Relaxed structures: Ta2NbN3

In Ta2NbN3, one Ta atom in 12 (6-fold site) was replaced by Zr, Sb or Hf. All runs used one cell of 36 atoms, in which the atoms and the lattice relaxed.

Zr substituting for Ta (6-fold site) in Ta2NbN3 (P-62c), 1 in 12, relaxed in PBEsol:
{"group": "R3", "cell": {"a": 8.998, "c": 17.428}, "sites": [["N", "9b", 0.0722, 0.203, 0.3331], ["N", "9b", 0.0725, 0.2026, 0.1669], ["N", "9b", 0.0729, 0.2024, 0], ["N", "9b", 0.073, 0.2067, 0.4978], ["N", "9b", 0.0731, 0.2029, 0.8334], ["N", "9b", 0.0734, 0.2068, 0.6687], ["Nb", "3a", 0, 0, 0.0835], ["Nb", "3a", 0, 0, 0.4163], ["Nb", "3a", 0, 0, 0.7502], ["Nb", "9b", 0.0005, 0.3343, 0.5833], ["Ta", "3a", 0, 0, 0.2501], ["Ta", "3a", 0, 0, 0.9167], ["Ta", "9b", 0.0001, 0.6666, 0.6668], ["Ta", "9b", 0.0003, 0.6669, 0.4999], ["Ta", "9b", 0.0011, 0.3341, 0.75], ["Zr", "3a", 0, 0, 0.5833]]}

Sb substituting for Ta (6-fold site) in Ta2NbN3 (P-62c), 1 in 12, relaxed in PBEsol:
{"group": "R3", "cell": {"a": 9.03, "c": 17.571}, "sites": [["N", "9b", 0.0721, 0.2017, 0.6666], ["N", "9b", 0.0729, 0.2037, 0.5005], ["N", "9b", 0.073, 0.2029, 0.8343], ["N", "9b", 0.0731, 0.2045, 0.9989], ["N", "9b", 0.0785, 0.2135, 0.1596], ["N", "9b", 0.0792, 0.2137, 0.3399], ["Nb", "3a", 0, 0, 0.0809], ["Nb", "3a", 0, 0, 0.4186], ["Nb", "3a", 0, 0, 0.7506], ["Nb", "9b", 0.0013, 0.3335, 0.2501], ["Sb", "3a", 0, 0, 0.2496], ["Ta", "3a", 0, 0, 0.5834], ["Ta", "3a", 0, 0, 0.9168], ["Ta", "9b", 0.0006, 0.6645, 0.3335], ["Ta", "9b", 0.002, 0.6686, 0.4998], ["Ta", "9b", 0.0028, 0.3357, 0.4168]]}

Hf substituting for Ta (6-fold site) in Ta2NbN3 (P-62c), 1 in 12, relaxed in PBEsol:
{"group": "R3", "cell": {"a": 8.992, "c": 17.415}, "sites": [["Hf", "3a", 0, 0, 0.2499], ["N", "9b", 0.0723, 0.203, 0.9998], ["N", "9b", 0.0725, 0.2055, 0.165], ["N", "9b", 0.0725, 0.2026, 0.8335], ["N", "9b", 0.0727, 0.2025, 0.6667], ["N", "9b", 0.0728, 0.2056, 0.3349], ["N", "9b", 0.0729, 0.2029, 0.5001], ["Nb", "3a", 0, 0, 0.083], ["Nb", "3a", 0, 0, 0.4168], ["Nb", "3a", 0, 0, 0.7501], ["Nb", "9b", 0.0002, 0.334, 0.25], ["Ta", "3a", 0, 0, "7/12"], ["Ta", "3a", 0, 0, 0.9167], ["Ta", "9b", 0, 0.6664, 0.8334], ["Ta", "9b", 0.0001, 0.6667, 0.3333], ["Ta", "9b", 0.0007, 0.3337, 0.4167]]}
